Relaxed structures: AgAlS2

In AgAlS2, a fraction x of the S atoms was replaced by O. Every composition used one cell of 8 atoms with 4 of these sites, and the atoms and the lattice relaxed.

AgAlS2 (I-42d), relaxed in PBEsol (VASP):
{"group": "I-42d", "cell": {"a": 5.627, "c": 10.445}, "sites": [["Ag", "4a", 0, 0, 0], ["Al", "4b", 0, 0, 0.5], ["S", "8d", 0.2127, 0.75, 0.625]]}

AgAlS2 (I-42d), relaxed in LDA (Quantum ESPRESSO):
{"group": "I-42d", "cell": {"a": 5.554, "c": 10.406}, "sites": [["Ag", "4a", 0, 0, 0], ["Al", "4b", 0, 0, 0.5], ["S", "8d", 0.2152, 0.75, 0.625]]}

AgAlS2 (I-42d), relaxed in PBEsol+D3 (SIESTA):
{"group": "I-42d", "cell": {"a": 5.637, "c": 10.294}, "sites": [["Ag", "4a", 0, 0, 0], ["Al", "4b", 0, 0, 0.5], ["S", "8d", 0.214, 0.75, 0.625]]}

Ag2Al2S3O (C2), relaxed in HSE06 (VASP):
{"group": "C2", "cell": {"a": 11.115, "b": 5.84, "c": 5.673, "beta": 117.28}, "sites": [["Ag", "4c", 0.1588, 0.8451, 0.9423], ["Al", "4c", 0.1073, 0.3668, 0.3854], ["O", "2b", 0, 0.2624, 0.5], ["S", "2a", 0, 0.5621, 0], ["S", "4c", 0.2479, 0.1259, 0.313]]}

Ag2Al2SO3 (C2), relaxed in PBEsol (VASP):
{"group": "C2", "cell": {"a": 9.526, "b": 4.939, "c": 5.499, "beta": 117.99}, "sites": [["Ag", "4c", 0.1576, 0.9167, 0.8996], ["Al", "4c", 0.136, 0.3451, 0.4113], ["O", "2b", 0, 0.1905, 0.5], ["O", "4c", 0.2426, 0.6081, 0.6358], ["S", "2a", 0, 0.5698, 0]]}

Ag2Al2SO3 (C2), relaxed in r2SCAN (VASP):
{"group": "C2", "cell": {"a": 9.504, "b": 4.999, "c": 5.557, "beta": 118.16}, "sites": [["Ag", "4c", 0.1539, 0.917, 0.8969], ["Al", "4c", 0.1372, 0.3464, 0.413], ["O", "2b", 0, 0.2002, 0.5], ["O", "4c", 0.244, 0.6069, 0.6307], ["S", "2a", 0, 0.5592, 0]]}

Ag2Al2SO3 (C2), relaxed in HSE06 (VASP):
{"group": "C2", "cell": {"a": 9.508, "b": 5.055, "c": 5.563, "beta": 118.16}, "sites": [["Ag", "4c", 0.1474, 0.9136, 0.8896], ["Al", "4c", 0.1386, 0.3478, 0.4154], ["O", "2b", 0, 0.2055, 0.5], ["O", "4c", 0.2448, 0.6078, 0.6293], ["S", "2a", 0, 0.5561, 0]]}

AgAlO2 (I-42d), relaxed in LDA (Quantum ESPRESSO):
{"group": "I-42d", "cell": {"a": 4.86, "c": 8.212}, "sites": [["Ag", "4a", 0, 0, 0], ["Al", "4b", 0, 0, 0.5], ["O", "8d", 0.1526, 0.75, 0.625]]}

AgAlO2 (I-42d), relaxed in PBEsol+D3 (SIESTA):
{"group": "I-42d", "cell": {"a": 5.034, "c": 7.837}, "sites": [["Ag", "4a", 0, 0, 0], ["Al", "4b", 0, 0, 0.5], ["O", "8d", 0.1508, 0.75, 0.625]]}
